Relaxed structures: InGa3Se4

The amount of Sb in strained InGa3Se4 was varied, by putting it in place of one Se atom (site 3 of 4) in cells of 32 and 8 atoms. In each cell the atoms and the lattice normal to the strained plane relaxed.

InGa3Se4 (P3m1), under -1% of biaxial strain in the (0001) plane, relaxed in r2SCAN+D3(BJ) (GPAW):
{"group": "P3m1", "cell": {"a": 3.795, "c": 16.329}, "sites": [["Ga", "1a", 0, 0, 0.5846], ["Ga", "1b", "1/3", "2/3", 0.0732], ["Ga", "1b", "1/3", "2/3", 0.9243], ["In", "1a", 0, 0, 0.4254], ["Se", "1a", 0, 0, 0.143], ["Se", "1a", 0, 0, 0.8542], ["Se", "1c", "2/3", "1/3", 0.3404], ["Se", "1c", "2/3", "1/3", 0.6549]]}

Sb substituting for Se (site 3 of 4) in InGa3Se4 (P3m1), under -1% of biaxial strain in the (0001) plane, 6.25% Sb, spin-polarized, relaxed in PBE+D3(BJ) (VASP):
{"group": "P3m1", "cell": {"a": 7.589, "c": 16.365}, "sites": [["Ga", "1b", "1/3", "2/3", 0.0689], ["Ga", "1b", "1/3", "2/3", 0.9202], ["Ga", "1c", "2/3", "1/3", 0.5876], ["Ga", "3d", 0.167, 0.334, 0.5894], ["Ga", "3d", 0.3336, 0.1668, 0.9223], ["Ga", "3d", 0.3344, 0.1672, 0.0719], ["In", "1c", "2/3", "1/3", 0.4272], ["In", "3d", 0.16, 0.32, 0.4297], ["Sb", "1a", 0, 0, 0.3133], ["Se", "1a", 0, 0, 0.6612], ["Se", "1c", "2/3", "1/3", 0.1443], ["Se", "1c", "2/3", "1/3", 0.8508], ["Se", "3d", 0.0035, 0.5018, 0.3422], ["Se", "3d", 0.1659, 0.3319, 0.8503], ["Se", "3d", 0.1681, 0.3362, 0.1423], ["Se", "3d", 0.5008, 0.0016, 0.6608]]}

Sb substituting for Se (site 3 of 4) in InGa3Se4 (P3m1), under -1% of biaxial strain in the (0001) plane, 25% Sb, relaxed in PBE+D3(BJ) (VASP):
8
Lattice="3.7946 0 0 -1.8973 -3.2862 0 0 0 -16.7368" pbc="T T T"
Ga 0 -2.191 -15.409
Se 0 0 -14.244
Se 1.897 -1.095 -11.143
Ga 0 0 -9.962
In 0 0 -7.341
Sb 1.897 -1.095 -5.437
Se 0 0 -2.294
Ga 0 -2.191 -1.118

Sb substituting for Se (site 3 of 4) in InGa3Se4 (P3m1), under -1% of biaxial strain in the (0001) plane, 25% Sb, relaxed in r2SCAN+D3(BJ) (GPAW):
8
Lattice="3.7946 0 0 -1.8973 -3.2862 0 0 0 -16.9868" pbc="T T T"
Ga 0 -2.191 -15.641
Se 0 0 -14.501
Se 1.897 -1.095 -11.251
Ga 0 0 -10.098
In 0 0 -7.499
Sb 1.897 -1.095 -5.639
Se 0 0 -2.232
Ga 0 -2.191 -1.086
